Relaxed structures: Cs4HClBr2

In Cs4HClBr2, one Cl atom in 4 was replaced by S, Te or I. All runs used one cell of 32 atoms, in which the atoms and the lattice relaxed.

Cs4HClBr2 (P2/m), relaxed in r2SCAN:
{"group": "P2/m", "cell": {"a": 8.625, "b": 4.981, "c": 8.649, "beta": 109.34}, "sites": [["Br", "1f", 0, 0.5, 0.5], ["Br", "1g", 0.5, 0, 0.5], ["Cl", "1e", 0.5, 0.5, 0], ["Cs", "2m", 0.2474, 0, 0.7688], ["Cs", "2n", 0.2354, 0.5, 0.2275], ["H", "1a", 0, 0, 0]]}

Cs4HClBr2 (P2/m), relaxed in HSEsol:
{"group": "P2/m", "cell": {"a": 8.49, "b": 4.903, "c": 8.526, "beta": 109.3}, "sites": [["Br", "1f", 0, 0.5, 0.5], ["Br", "1g", 0.5, 0, 0.5], ["Cl", "1e", 0.5, 0.5, 0], ["Cs", "2m", 0.2472, 0, 0.7685], ["Cs", "2n", 0.2356, 0.5, 0.228], ["H", "1a", 0, 0, 0]]}

S substituting for Cl in Cs4HClBr2 (P2/m), 1 in 4, spin-polarized, relaxed in r2SCAN:
{"group": "C2/m", "cell": {"a": 17.227, "b": 20.024, "c": 9.992, "beta": 125.02}, "sites": [["Br", "2a", 0, 0, 0], ["Br", "2b", 0, 0.5, 0], ["Br", "4g", 0, 0.2475, 0], ["Br", "8j", 0.2477, 0.3758, 0.4989], ["Cl", "2c", 0, 0, 0.5], ["Cl", "4h", 0, 0.249, 0.5], ["Cs", "4i", 0.2464, 0, 0.7635], ["Cs", "4i", 0.2481, 0.5, 0.771], ["Cs", "8j", 0.0092, 0.1244, 0.75], ["Cs", "8j", 0.0138, 0.3725, 0.7584], ["Cs", "8j", 0.2456, 0.2502, 0.7627], ["H", "8j", 0.2474, 0.1258, 0.995], ["S", "2d", 0, 0.5, 0.5]]}

S substituting for Cl in Cs4HClBr2 (P2/m), 1 in 4, spin-polarized, relaxed in PBEsol:
{"group": "C2/m", "cell": {"a": 16.984, "b": 19.659, "c": 9.839, "beta": 125.2}, "sites": [["Br", "2c", 0, 0, 0.5], ["Br", "2d", 0, 0.5, 0.5], ["Br", "4h", 0, 0.2505, 0.5], ["Br", "8j", 0.2487, 0.3746, 0.4961], ["Cl", "2b", 0, 0.5, 0], ["Cl", "4g", 0, 0.2518, 0], ["Cs", "4i", 0.2436, 0, 0.2299], ["Cs", "4i", 0.2469, 0.5, 0.2302], ["Cs", "8j", 0.0093, 0.1242, 0.7699], ["Cs", "8j", 0.0096, 0.3752, 0.7671], ["Cs", "8j", 0.2461, 0.2491, 0.2307], ["H", "8j", 0.2468, 0.373, 0.0001], ["S", "2a", 0, 0, 0]]}

S substituting for Cl in Cs4HClBr2 (P2/m), 1 in 4, spin-polarized, relaxed in HSE06:
{"group": "C2/m", "cell": {"a": 17.32, "b": 20.119, "c": 10.035, "beta": 125.05}, "sites": [["Br", "2a", 0, 0, 0], ["Br", "2b", 0, 0.5, 0], ["Br", "4g", 0, 0.248, 0], ["Br", "8j", 0.2477, 0.3758, 0.4996], ["Cl", "2c", 0, 0, 0.5], ["Cl", "4h", 0, 0.2488, 0.5], ["Cs", "4i", 0.2468, 0, 0.7617], ["Cs", "4i", 0.249, 0.5, 0.7722], ["Cs", "8j", 0.0089, 0.1245, 0.7505], ["Cs", "8j", 0.0135, 0.3725, 0.7581], ["Cs", "8j", 0.246, 0.2498, 0.7618], ["H", "8j", 0.2479, 0.1258, 0.995], ["S", "2d", 0, 0.5, 0.5]]}

S substituting for Cl in Cs4HClBr2 (P2/m), 1 in 4, spin-polarized, relaxed in HSEsol:
{"group": "C2/m", "cell": {"a": 16.97, "b": 19.714, "c": 9.839, "beta": 125.05}, "sites": [["Br", "2a", 0, 0, 0], ["Br", "2b", 0, 0.5, 0], ["Br", "4g", 0, 0.2477, 0], ["Br", "8j", 0.2473, 0.3759, 0.4993], ["Cl", "2c", 0, 0, 0.5], ["Cl", "4h", 0, 0.249, 0.5], ["Cs", "4i", 0.2465, 0, 0.7627], ["Cs", "4i", 0.2488, 0.5, 0.7727], ["Cs", "8j", 0.0092, 0.1244, 0.7503], ["Cs", "8j", 0.0143, 0.3724, 0.7591], ["Cs", "8j", 0.2458, 0.2499, 0.7626], ["H", "8j", 0.2478, 0.1258, 0.9951], ["S", "2d", 0, 0.5, 0.5]]}

Te substituting for Cl in Cs4HClBr2 (P2/m), 1 in 4, spin-polarized, relaxed in r2SCAN:
{"group": "C2/m", "cell": {"a": 17.355, "b": 20.183, "c": 10.074, "beta": 124.95}, "sites": [["Br", "2a", 0, 0, 0], ["Br", "2b", 0, 0.5, 0], ["Br", "4g", 0, 0.2395, 0], ["Br", "8j", 0.2467, 0.3758, 0.495], ["Cl", "2c", 0, 0, 0.5], ["Cl", "4h", 0, 0.2487, 0.5], ["Cs", "4i", 0.2423, 0, 0.2197], ["Cs", "4i", 0.2478, 0, 0.765], ["Cs", "8j", 0.0079, 0.1231, 0.7444], ["Cs", "8j", 0.0149, 0.3658, 0.7725], ["Cs", "8j", 0.2443, 0.2527, 0.7598], ["H", "8j", 0.2453, 0.1273, 0.9898], ["Te", "2d", 0, 0.5, 0.5]]}

Te substituting for Cl in Cs4HClBr2 (P2/m), 1 in 4, spin-polarized, relaxed in PBEsol:
{"group": "C2/m", "cell": {"a": 17.052, "b": 19.854, "c": 9.928, "beta": 124.9}, "sites": [["Br", "2c", 0, 0, 0.5], ["Br", "2d", 0, 0.5, 0.5], ["Br", "4h", 0, 0.2596, 0.5], ["Br", "8j", 0.2479, 0.374, 0.4899], ["Cl", "2b", 0, 0.5, 0], ["Cl", "4g", 0, 0.2519, 0], ["Cs", "4i", 0.2449, 0.5, 0.7512], ["Cs", "4i", 0.2486, 0.5, 0.2292], ["Cs", "8j", 0.0083, 0.1323, 0.7526], ["Cs", "8j", 0.0101, 0.3766, 0.7726], ["Cs", "8j", 0.2444, 0.2458, 0.2298], ["H", "8j", 0.2461, 0.3716, 0.9998], ["Te", "2a", 0, 0, 0]]}

Te substituting for Cl in Cs4HClBr2 (P2/m), 1 in 4, spin-polarized, relaxed in HSE06:
{"group": "C2/m", "cell": {"a": 17.425, "b": 20.291, "c": 10.109, "beta": 124.85}, "sites": [["Br", "2a", 0, 0, 0], ["Br", "2b", 0, 0.5, 0], ["Br", "4g", 0, 0.2413, 0], ["Br", "8j", 0.2467, 0.3757, 0.4967], ["Cl", "2c", 0, 0, 0.5], ["Cl", "4h", 0, 0.2481, 0.5], ["Cs", "4i", 0.2416, 0, 0.2172], ["Cs", "4i", 0.248, 0, 0.7615], ["Cs", "8j", 0.0077, 0.1234, 0.7456], ["Cs", "8j", 0.0151, 0.3662, 0.7711], ["Cs", "8j", 0.2446, 0.2518, 0.7591], ["H", "8j", 0.2457, 0.1276, 0.9889], ["Te", "2d", 0, 0.5, 0.5]]}

Te substituting for Cl in Cs4HClBr2 (P2/m), 1 in 4, spin-polarized, relaxed in HSEsol:
{"group": "C2/m", "cell": {"a": 17.081, "b": 19.876, "c": 9.916, "beta": 124.87}, "sites": [["Br", "2a", 0, 0, 0], ["Br", "2b", 0, 0.5, 0], ["Br", "4g", 0, 0.2401, 0], ["Br", "8j", 0.2463, 0.376, 0.496], ["Cl", "2c", 0, 0, 0.5], ["Cl", "4h", 0, 0.2486, 0.5], ["Cs", "4i", 0.242, 0, 0.2175], ["Cs", "4i", 0.2479, 0, 0.7632], ["Cs", "8j", 0.0078, 0.1232, 0.7449], ["Cs", "8j", 0.0156, 0.366, 0.7725], ["Cs", "8j", 0.2445, 0.2521, 0.7596], ["H", "8j", 0.2456, 0.1274, 0.9891], ["Te", "2d", 0, 0.5, 0.5]]}

I substituting for Cl in Cs4HClBr2 (P2/m), 1 in 4, relaxed in r2SCAN:
{"group": "C2/m", "cell": {"a": 17.433, "b": 20.107, "c": 10.083, "beta": 125.2}, "sites": [["Br", "2c", 0, 0, 0.5], ["Br", "2d", 0, 0.5, 0.5], ["Br", "4h", 0, 0.2591, 0.5], ["Br", "8j", 0.25, 0.3745, 0.4959], ["Cl", "2b", 0, 0.5, 0], ["Cl", "4g", 0, 0.2499, 0], ["Cs", "4i", 0.2426, 0.5, 0.7589], ["Cs", "4i", 0.2475, 0.5, 0.2289], ["Cs", "8j", 0.0096, 0.3765, 0.7727], ["Cs", "8j", 0.0108, 0.1327, 0.7541], ["Cs", "8j", 0.2447, 0.2471, 0.2278], ["H", "8j", 0.248, 0.3732, 0.0019], ["I", "2a", 0, 0, 0]]}

I substituting for Cl in Cs4HClBr2 (P2/m), 1 in 4, relaxed in PBEsol:
{"group": "C2/m", "cell": {"a": 17.134, "b": 19.762, "c": 9.915, "beta": 125.2}, "sites": [["Br", "2c", 0, 0, 0.5], ["Br", "2d", 0, 0.5, 0.5], ["Br", "4h", 0, 0.2587, 0.5], ["Br", "8j", 0.2499, 0.1254, 0.5031], ["Cl", "2b", 0, 0.5, 0], ["Cl", "4g", 0, 0.25, 0], ["Cs", "4i", 0.2428, 0.5, 0.7596], ["Cs", "4i", 0.2476, 0.5, 0.2301], ["Cs", "8j", 0.0098, 0.3764, 0.7723], ["Cs", "8j", 0.0109, 0.1324, 0.7546], ["Cs", "8j", 0.2448, 0.2475, 0.2281], ["H", "8j", 0.2479, 0.3731, 0.0022], ["I", "2a", 0, 0, 0]]}

I substituting for Cl in Cs4HClBr2 (P2/m), 1 in 4, relaxed in HSE06:
{"group": "C2/m", "cell": {"a": 17.508, "b": 20.202, "c": 10.129, "beta": 125.2}, "sites": [["Br", "2c", 0, 0, 0.5], ["Br", "2d", 0, 0.5, 0.5], ["Br", "4h", 0, 0.2577, 0.5], ["Br", "8j", 0.2497, 0.3744, 0.4961], ["Cl", "2b", 0, 0.5, 0], ["Cl", "4g", 0, 0.2503, 0], ["Cs", "4i", 0.2428, 0.5, 0.7577], ["Cs", "4i", 0.2477, 0.5, 0.2309], ["Cs", "8j", 0.0094, 0.3762, 0.7713], ["Cs", "8j", 0.0101, 0.1322, 0.7542], ["Cs", "8j", 0.2448, 0.2475, 0.2287], ["H", "8j", 0.2477, 0.373, 0.0015], ["I", "2a", 0, 0, 0]]}

I substituting for Cl in Cs4HClBr2 (P2/m), 1 in 4, relaxed in HSEsol:
{"group": "C2/m", "cell": {"a": 17.164, "b": 19.801, "c": 9.931, "beta": 125.18}, "sites": [["Br", "2c", 0, 0, 0.5], ["Br", "2d", 0, 0.5, 0.5], ["Br", "4h", 0, 0.2587, 0.5], ["Br", "8j", 0.2499, 0.1254, 0.504], ["Cl", "2b", 0, 0.5, 0], ["Cl", "4g", 0, 0.25, 0], ["Cs", "4i", 0.2428, 0.5, 0.7581], ["Cs", "4i", 0.2476, 0.5, 0.2293], ["Cs", "8j", 0.0098, 0.3764, 0.7724], ["Cs", "8j", 0.0108, 0.1325, 0.7544], ["Cs", "8j", 0.2448, 0.2471, 0.2281], ["H", "8j", 0.2479, 0.373, 0.0014], ["I", "2a", 0, 0, 0]]}
